Trigonal Hf5NbAl2C4 from first principles

Hf5NbAl2C4 was modelled from Ti5NbAl2C4 (P3m1; itself made from Ti3AlC2 by substitution) by replacing Ti by Hf.

PBEsol: plane-wave DFT (VASP), gave the structure
PET-OMAD-S: machine-learned potential, relaxed for itself

Computing times, on virtual CPUs of a shared Intel Xeon server
Method | k-points | One run
PBEsol (VASP) | 12×12×2 | 5.3 min on 1 CPU
r2SCAN (VASP) | 12×12×2 | 3.4 min on 8 CPUs
PET-OMAD-S | n/a | under 1 s on 1 CPU
One run is the wall time to compute the 12-atom cell from scratch, at fixed geometry with those k-points, plus any analysis of its bands, orbitals and charges, which differs between methods.

The formation energy's elemental references include diamond-cubic C. The density of states is a broadened average over interpolated bands, and can be 20% or more from the value at the Fermi level itself.

The crystal is trigonal (P3m1). Its primitive cell in fractional coordinates:
a, b, c = 3.237, 3.237, 19.36 Å; α, β, γ = 90°, 90°, 120°
C 0.3333 0.6667 0.4306
C 0.6667 0.3333 0.9263
C 0.3333 0.6667 0.0679
C 0.6667 0.3333 0.5726
Al 0 0 0.7544
Al 0 0 0.2491
Hf 0.6667 0.3333 0.3701
Hf 0.3333 0.6667 0.6338
Hf 0.6667 0.3333 0.1283
Hf 0 0 0.502
Hf 0 0 0.9964
Nb 0.3333 0.6667 0.8685

Method | Formation energy (eV/atom) | Volume per atom (Å³) | Bulk modulus (GPa) | Density of states within 0.4 eV of E_F (states/eV per atom)
PBEsol | −0.832 | 14.64 | n/a | 0.28
PET-OMAD-S | −0.808 | 14.68 | 152 | n/a

It has no band gap in PBEsol, and the states at the Fermi level are mainly Hf d and Nb d.

At 0 K, PET-OMAD-S finds no imaginary vibration in a supercell of 48 atoms.